Computed properties of NaAlH4 (I-4m2)

This crystal was modelled from RbAlH4 (I-4m2; itself a randomly generated crystal) by replacing Rb by Na.

Method
PBE: plane-wave DFT (GPAW), gave the structure
HSE06@PBE: hybrid DFT (GPAW), at the PBE geometry
MACE-MPA-0: machine-learned potential, relaxed for itself

Computing times, on virtual CPUs of a shared server
Method | k-points | One run
PBE (GPAW) | 7×7×7 | 47 s on 1 CPU
rSCAN (VASP) | 7×7×7 | not given
HSE06@PBE (GPAW) | 4×4×4 | 37 s on 1 CPU
MACE-MPA-0 | n/a | under 1 s on 1 CPU
One run is the wall time to compute the 6-atom cell from scratch, at fixed geometry with those k-points, plus any analysis of its bands, orbitals and charges, which differs between methods.

The cell's proportions changed by 23% as it relaxed. A machine-learned potential finds that this structure, once disturbed, distorts and gains at least 38 meV per atom. The HSE06@PBE k-mesh misses a band edge, which was reached by a step of 0.71 eV along the PBE bands.

Structure
The crystal is tetragonal (I-4m2). Its primitive cell in JSON:
{"lattice_angstrom": [[-3.3247, 3.3247, 1.6546], [3.3247, -3.3247, 1.6546], [3.3247, 3.3247, -1.6546]], "species": ["H", "H", "H", "H", "Al", "Na"], "fractional": [[0.044, 0.2615, 0.7825], [0.7385, 0.521, 0.7825], [0.479, 0.2615, 0.2175], [0.7385, 0.956, 0.2175], [0.5, 0.5, 0.0], [0.25, 0.75, 0.5]]}

Stability
At 0 K, MACE-MPA-0 finds it unstable, with imaginary vibration at the zone centre (down to 273i cm⁻¹).

Properties
Property | PBE | HSE06@PBE | MACE-MPA-0
Band gap (eV) | 2.21 | 3.19 | n/a
Formation energy (eV/atom) | −0.052 | n/a | −0.140
Volume per atom (Å³) | 12.19 | n/a | 11.79
Bulk modulus (GPa) | n/a | n/a | 27

In PBE the gap is nearly direct; the valence edge is mainly H s; the conduction edge is mainly Na s and Al p.

Experiment
A sample of this composition has been made, with a cell that fits I41/a (quoted by Íñiguez et al., 2004).